Relaxed structures: In5Al3P3As5

In In5Al3P3As5, one As atom in 10 (site 5 of 5) was replaced by Sb or Te. All runs used one cell of 32 atoms, in which the atoms and the lattice relaxed.

In5Al3P3As5 (Pm), relaxed in HISS:
{"group": "Pm", "cell": {"a": 7.13, "b": 4.113, "c": 13.523, "beta": 90.17}, "sites": [["Al", "1a", 0.8369, 0, 0.9966], ["Al", "1b", 0.6682, 0.5, 0.2445], ["Al", "1b", 0.6757, 0.5, 0.7599], ["As", "1a", 0.8169, 0, 0.3073], ["As", "1b", 0.3465, 0.5, 0.81], ["As", "1b", 0.3477, 0.5, 0.3079], ["As", "1b", 0.6705, 0.5, 0.5778], ["As", "1b", 0.6822, 0.5, 0.0617], ["In", "1a", 0.158, 0, 0.7486], ["In", "1a", 0.1617, 0, 0.2437], ["In", "1a", 0.8331, 0, 0.5006], ["In", "1b", 0.33, 0.5, 0.0015], ["In", "1b", 0.3348, 0.5, 0.5024], ["P", "1a", 0.1504, 0, 0.0562], ["P", "1a", 0.1651, 0, 0.5611], ["P", "1a", 0.8221, 0, 0.8184]]}

Sb substituting for As (site 5 of 5) in In5Al3P3As5 (Pm), 1 in 10, relaxed in r2SCAN:
32
Lattice="-7.2061 4.1606 -0.0071 7.2061 4.1606 0.0071 -0.0135 4.1606 -13.6683" pbc="T T T"
Al -1.194 8.321 -13.637
Al 6.011 8.321 -13.584
P -1.293 4.161 -11.174
P -1.297 8.321 -11.213
As -4.716 6.231 -11.072
As 2.49 6.251 -11.065
Al 4.858 6.229 -10.403
Al -2.348 6.252 -10.411
In 1.151 4.161 -10.25
In 1.122 8.321 -10.223
As 4.821 6.213 -7.938
As -2.385 6.269 -7.946
P 1.219 4.161 -7.699
P 1.189 8.321 -7.655
In -1.199 4.161 -7.001
In -4.786 6.242 -6.867
In 2.42 6.239 -6.86
In -1.206 8.321 -6.839
Sb -1.342 4.161 -4.239
As -4.702 6.241 -4.203
As 2.504 6.241 -4.196
As -1.32 8.321 -4.192
In 1.23 4.161 -3.295
Al 4.767 6.148 -3.282
Al -2.439 6.334 -3.289
In 1.168 8.321 -3.307
As -2.299 2.064 -0.815
P -6.139 4.161 -0.754
As -2.299 6.257 -0.815
P 1.078 4.161 -0.745
In 2.366 2.082 -0.001
In 2.366 6.239 -0.001

Sb substituting for As (site 5 of 5) in In5Al3P3As5 (Pm), 1 in 10, relaxed in PBEsol:
32
Lattice="-7.1794 4.1502 -0.0068 7.1794 4.1502 0.0068 -0.0128 4.1502 -13.6158" pbc="T T T"
Al -1.184 8.3 -13.587
Al 5.995 8.3 -13.527
P -1.284 8.3 -11.17
P -1.279 4.15 -11.124
As -4.7 6.214 -11.028
As 2.479 6.236 -11.021
Al -2.331 6.237 -10.378
Al 4.848 6.213 -10.371
In 1.15 4.15 -10.205
In 1.117 8.3 -10.18
As 4.802 6.195 -7.907
As -2.378 6.256 -7.914
P 1.214 4.15 -7.666
P 1.185 8.3 -7.624
In -1.197 4.15 -6.976
In -4.771 6.226 -6.843
In 2.408 6.224 -6.836
In -1.201 8.3 -6.812
Sb -1.349 4.15 -4.224
As -4.691 6.226 -4.19
As 2.489 6.225 -4.184
As -1.311 8.3 -4.179
In 1.217 4.15 -3.289
Al 4.747 6.13 -3.266
Al -2.432 6.321 -3.273
In 1.164 8.3 -3.295
As -2.29 2.058 -0.803
P -6.109 4.15 -0.753
As -2.29 6.242 -0.803
P 1.081 4.15 -0.75
In 2.355 2.077 -0.003
In 2.355 6.223 -0.003

Sb substituting for As (site 5 of 5) in In5Al3P3As5 (Pm), 1 in 10, relaxed in HISS:
32
Lattice="-7.1609 4.1364 -0.0059 7.1609 4.1364 0.0059 -0.0112 4.1364 -13.5918" pbc="T T T"
Al -1.179 8.273 -13.561
Al 5.982 8.273 -13.509
P -1.275 4.136 -11.106
P -1.278 8.273 -11.144
As -4.692 6.196 -11.01
As 2.469 6.214 -11.004
Al -2.333 6.216 -10.348
Al 4.828 6.193 -10.342
In 1.147 4.136 -10.19
In 1.12 8.273 -10.166
As -2.374 6.231 -7.887
As 4.787 6.178 -7.881
P 1.21 4.136 -7.657
P 1.182 8.273 -7.616
In -1.189 4.136 -6.961
In -4.763 6.206 -6.83
In 2.398 6.203 -6.824
In -1.196 8.273 -6.805
Sb -1.329 4.136 -4.218
As -4.681 6.205 -4.183
As 2.48 6.204 -4.177
As -1.303 8.273 -4.176
In 1.222 4.136 -3.277
Al 4.737 6.112 -3.27
Al -2.424 6.297 -3.276
In 1.163 8.273 -3.29
As -2.289 2.052 -0.808
P -6.089 4.136 -0.754
As -2.289 6.221 -0.808
P 1.083 4.136 -0.745
In 2.352 2.069 0
In 2.352 6.203 0

Te substituting for As (site 5 of 5) in In5Al3P3As5 (Pm), 1 in 10, relaxed in r2SCAN:
32
Lattice="-7.2586 4.1704 -0.0072 7.2586 4.1704 0.0072 -0.0136 4.1704 -13.654" pbc="T T T"
Al -1.205 8.341 -13.618
Al 6.059 8.341 -13.563
P -1.312 4.17 -11.155
P -1.318 8.341 -11.202
As -4.747 6.245 -11.051
As 2.512 6.266 -11.044
Al 4.889 6.243 -10.409
Al -2.37 6.268 -10.416
In 1.154 4.17 -10.26
In 1.118 8.341 -10.241
As 4.837 6.202 -7.928
As -2.421 6.31 -7.935
P 1.234 4.17 -7.685
P 1.194 8.341 -7.667
In -1.21 4.17 -7.145
In -4.833 6.246 -6.878
In 2.426 6.265 -6.871
In -1.194 8.341 -6.844
Te -1.326 4.17 -4.237
As -4.727 6.219 -4.203
As 2.532 6.293 -4.196
As -1.319 8.341 -4.192
Al -2.492 6.402 -3.252
In 1.369 4.17 -3.237
Al 4.766 6.11 -3.245
In 1.162 8.341 -3.249
As -2.311 2.073 -0.805
As -2.311 6.268 -0.805
P -6.197 4.17 -0.71
P 1.072 4.17 -0.718
In 2.383 2.082 0.003
In 2.383 6.259 0.003

Te substituting for As (site 5 of 5) in In5Al3P3As5 (Pm), 1 in 10, relaxed in PBEsol:
32
Lattice="-7.2277 4.161 -0.0071 7.2277 4.161 0.0071 -0.0135 4.161 -13.5994" pbc="T T T"
Al -1.195 8.322 -13.564
Al 6.036 8.322 -13.505
P -1.303 8.322 -11.155
P -1.299 4.161 -11.104
As -4.729 6.231 -11.003
As 2.498 6.252 -10.996
Al 4.879 6.23 -10.374
Al -2.349 6.253 -10.382
In 1.147 4.161 -10.212
In 1.112 8.322 -10.198
As 4.815 6.184 -7.895
As -2.413 6.299 -7.902
P 1.224 4.161 -7.652
P 1.189 8.322 -7.64
In -1.213 4.161 -7.109
In -4.818 6.233 -6.858
In 2.41 6.25 -6.851
In -1.187 8.322 -6.816
Te -1.325 4.161 -4.219
As -4.717 6.199 -4.195
As 2.511 6.284 -4.188
As -1.309 8.322 -4.18
In 1.361 4.161 -3.234
Al 4.743 6.095 -3.23
Al -2.484 6.388 -3.237
In 1.154 8.322 -3.232
As -2.301 2.068 -0.791
As -2.301 6.254 -0.791
P -6.16 4.161 -0.706
P 1.078 4.161 -0.722
In 2.372 2.079 0.003
In 2.372 6.243 0.003
